Relaxed structures: ZrS

In ZrS, a fraction x of the S atoms was replaced by Se. Every composition used one cell of 8 atoms with 4 of these sites, and the atoms and the lattice relaxed.

ZrS (P4/nmm), relaxed in HSE06 (our DFT code):
{"group": "P4/nmm", "origin": 2, "cell": {"a": 3.582, "c": 5.519}, "sites": [["S", "2c", 0.25, 0.25, 0.7045], ["Zr", "2c", 0.25, 0.25, 0.1848]]}

Zr4SeS3 (I4mm), relaxed in vdW-DF3-opt1 (Quantum ESPRESSO):
{"group": "I4mm", "cell": {"a": 5.07, "c": 11.336}, "sites": [["S", "2a", 0, 0, 0.5973], ["S", "4b", 0, 0.5, 0.401], ["Se", "2a", 0, 0, 0.0895], ["Zr", "2a", 0, 0, 0.3458], ["Zr", "2a", 0, 0, 0.8393], ["Zr", "4b", 0, 0.5, 0.1631]]}

Zr4SeS3 (I4mm), relaxed in HSE06 (our DFT code):
{"group": "I4mm", "cell": {"a": 5.103, "c": 11.306}, "sites": [["S", "2a", 0, 0, 0.6049], ["S", "4b", 0, 0.5, 0.395], ["Se", "2a", 0, 0, 0.0946], ["Zr", "2a", 0, 0, 0.3449], ["Zr", "2a", 0, 0, 0.8397], ["Zr", "4b", 0, 0.5, 0.1629]]}

Zr2SeS (Imma), relaxed in vdW-DF3-opt1 (Quantum ESPRESSO):
{"group": "Imma", "cell": {"a": 5.106, "b": 5.108, "c": 11.5}, "sites": [["S", "4e", 0, 0.25, 0.3499], ["Se", "4e", 0, 0.25, 0.8408], ["Zr", "4e", 0, 0.25, 0.0898], ["Zr", "4e", 0, 0.25, 0.5856]]}

Zr2SeS (Imma), relaxed in HSE06 (our DFT code):
{"group": "Imma", "cell": {"a": 5.142, "b": 5.144, "c": 11.533}, "sites": [["S", "4e", 0, 0.25, 0.1081], ["Se", "4e", 0, 0.25, 0.5957], ["Zr", "4e", 0, 0.25, 0.3361], ["Zr", "4e", 0, 0.25, 0.8382]]}

Zr4Se3S (I4mm), relaxed in vdW-DF3-opt1 (Quantum ESPRESSO):
{"group": "I4mm", "cell": {"a": 5.129, "c": 11.767}, "sites": [["S", "2a", 0, 0, 0.6039], ["Se", "2a", 0, 0, 0.0923], ["Se", "4b", 0, 0.5, 0.4078], ["Zr", "2a", 0, 0, 0.3329], ["Zr", "2a", 0, 0, 0.8313], ["Zr", "4b", 0, 0.5, 0.162]]}

Zr4Se3S (I4mm), relaxed in HSE06 (our DFT code):
{"group": "I4mm", "cell": {"a": 5.078, "c": 12.248}, "sites": [["S", "2a", 0, 0, 0.6074], ["Se", "2a", 0, 0, 0.0911], ["Se", "4b", 0, 0.5, 0.4098], ["Zr", "2a", 0, 0, 0.3271], ["Zr", "2a", 0, 0, 0.8267], ["Zr", "4b", 0, 0.5, 0.164]]}

ZrSe (P4/nmm), relaxed in vdW-DF3-opt1 (Quantum ESPRESSO):
{"group": "P4/nmm", "origin": 2, "cell": {"a": 3.649, "c": 5.958}, "sites": [["Se", "2c", 0.25, 0.25, 0.3125], ["Zr", "2c", 0.25, 0.25, 0.8334]]}

ZrSe (P4/nmm), relaxed in HSE06 (our DFT code):
{"group": "P4/nmm", "origin": 2, "cell": {"a": 3.625, "c": 6.2}, "sites": [["Se", "2c", 0.25, 0.25, 0.3088], ["Zr", "2c", 0.25, 0.25, 0.843]]}
